Relaxed structures: Hg2Zn3S4Se

One point defect at a time was put into Hg2Zn3S4Se: Se-on-S antisite (next to 1 Hg and 3 Zn); Hg vacancy (site 2 of 2). The perfect cell has 30 atoms. Its lattice was held, and the atoms relaxed.

Hg2Zn3S4Se (Cm), relaxed in r2SCAN:
{"group": "Cm", "cell": {"a": 6.892, "b": 3.979, "c": 16.681, "beta": 97.92}, "sites": [["Hg", "2a", 0.2349, 0.5, 0.203], ["Hg", "2a", 0.4952, 0.5, 0.9856], ["S", "2a", 0.0896, 0, 0.2673], ["S", "2a", 0.1835, 0.5, 0.0507], ["S", "2a", 0.2161, 0, 0.6492], ["S", "2a", 0.4438, 0.5, 0.8324], ["Se", "2a", 0.4861, 0, 0.4581], ["Zn", "2a", 0.0352, 0.5, 0.6063], ["Zn", "2a", 0.1357, 0, 0.407], ["Zn", "2a", 0.2632, 0, 0.7903]]}

Hg2Zn3S4Se (Cm), relaxed in PBEsol:
{"group": "Cm", "cell": {"a": 6.85, "b": 3.955, "c": 16.536, "beta": 97.94}, "sites": [["Hg", "2a", 0.2348, 0.5, 0.2029], ["Hg", "2a", 0.4954, 0.5, 0.9861], ["S", "2a", 0.0893, 0, 0.2664], ["S", "2a", 0.1835, 0.5, 0.0505], ["S", "2a", 0.2161, 0, 0.6492], ["S", "2a", 0.4441, 0.5, 0.8329], ["Se", "2a", 0.4859, 0, 0.4578], ["Zn", "2a", 0.0353, 0.5, 0.6067], ["Zn", "2a", 0.1355, 0, 0.4066], ["Zn", "2a", 0.2635, 0, 0.791]]}

Hg2Zn3S4Se (Cm), relaxed in r2SCAN+D4:
{"group": "Cm", "cell": {"a": 6.862, "b": 3.962, "c": 16.634, "beta": 97.9}, "sites": [["Hg", "2a", 0.2349, 0.5, 0.2028], ["Hg", "2a", 0.495, 0.5, 0.9852], ["S", "2a", 0.0898, 0, 0.2676], ["S", "2a", 0.1835, 0.5, 0.0507], ["S", "2a", 0.2161, 0, 0.6493], ["S", "2a", 0.4438, 0.5, 0.8323], ["Se", "2a", 0.4861, 0, "11/24"], ["Zn", "2a", 0.0352, 0.5, 0.6064], ["Zn", "2a", 0.1357, 0, 0.4071], ["Zn", "2a", 0.2631, 0, 0.7903]]}

A neutral Se-on-S antisite (next to 1 Hg and 3 Zn) in Hg2Zn3S4Se (Cm), 30-atom cell, relaxed in r2SCAN:
30
Lattice="5.9688 3.4461 0 -5.9688 3.4461 0 -1.9896 1.1487 16.5225" pbc="T T T"
Hg -1.986 3.444 0.115
Hg -5.969 3.448 0.251
Hg 1.988 3.445 0.251
Se -1.987 3.445 2.74
S -5.967 3.445 2.774
S 1.991 3.445 2.774
Zn 3.981 4.524 3.496
Zn -4.038 4.629 3.493
Zn 0.062 4.629 3.496
S -3.985 4.598 5.817
S 0.009 4.598 5.82
S 3.981 4.585 5.82
Zn -3.975 2.299 6.521
Zn 0.001 2.297 6.521
Zn -1.989 5.739 6.521
Se -3.977 2.303 8.963
Se 0.001 2.297 8.963
Se -1.993 5.739 8.963
Zn -3.981 4.596 9.814
Zn 0.001 4.596 9.79
Zn 3.979 4.593 9.79
S -3.985 4.598 12.118
S -0.002 4.598 12.092
S 3.975 4.594 12.092
Hg -1.983 3.442 13.146
Hg 1.985 3.461 13.157
Hg -0.015 6.888 13.157
S -1.961 3.429 15.659
S 1.99 3.477 15.666
S -0.027 6.876 15.666

A neutral Se-on-S antisite (next to 1 Hg and 3 Zn) in Hg2Zn3S4Se (Cm), 30-atom cell, relaxed in PBEsol:
30
Lattice="5.9321 3.4249 0 -5.9321 3.4249 0 -1.9774 1.1416 16.3775" pbc="T T T"
Hg -1.975 3.424 0.11
Hg -5.932 3.426 0.236
Hg 1.976 3.424 0.236
S -5.931 3.424 2.74
Se -1.975 3.424 2.715
S 1.979 3.424 2.74
Zn 3.956 4.493 3.456
Zn -4.016 4.602 3.454
Zn 0.065 4.602 3.456
S -3.96 4.57 5.767
S 0.009 4.57 5.77
S 3.957 4.557 5.77
Zn -3.95 2.285 6.457
Zn 0.001 2.283 6.457
Zn -1.977 5.703 6.457
Se -3.953 2.289 8.889
Se 0.002 2.282 8.889
Se -1.981 5.704 8.889
Zn -3.956 4.567 9.735
Zn 0.002 4.568 9.71
Zn 3.955 4.565 9.71
S -3.96 4.57 12.028
S -0.002 4.57 12
S 3.951 4.567 12
Hg -1.971 3.421 13.033
Hg 1.973 3.439 13.041
Hg -0.015 6.846 13.041
S -1.951 3.41 15.526
S 1.977 3.454 15.531
S -0.026 6.835 15.531

A neutral Se-on-S antisite (next to 1 Hg and 3 Zn) in Hg2Zn3S4Se (Cm), 30-atom cell, relaxed in r2SCAN+D4:
30
Lattice="5.9423 3.4308 0 -5.9423 3.4308 0 -1.9808 1.1436 16.4756" pbc="T T T"
Hg -1.976 3.428 0.115
Hg -5.942 3.433 0.259
Hg 1.979 3.429 0.259
Se -1.978 3.429 2.731
S -5.941 3.43 2.77
S 1.982 3.43 2.77
Zn 3.963 4.505 3.488
Zn -4.019 4.608 3.485
Zn 0.061 4.608 3.488
S -3.966 4.577 5.801
S 0.009 4.577 5.804
S 3.963 4.565 5.804
Zn -3.958 2.289 6.501
Zn 0.001 2.287 6.5
Zn -1.981 5.713 6.501
Se -3.96 2.293 8.934
Se 0.002 2.286 8.934
Se -1.985 5.713 8.934
Zn -3.963 4.575 9.786
Zn 0.002 4.576 9.759
Zn 3.961 4.572 9.759
S -3.969 4.578 12.082
S -0.001 4.578 12.052
S 3.957 4.573 12.052
Hg -1.974 3.427 13.109
Hg 1.976 3.447 13.124
Hg -0.016 6.858 13.124
S -1.949 3.412 15.612
S 1.981 3.464 15.621
S -0.029 6.844 15.621
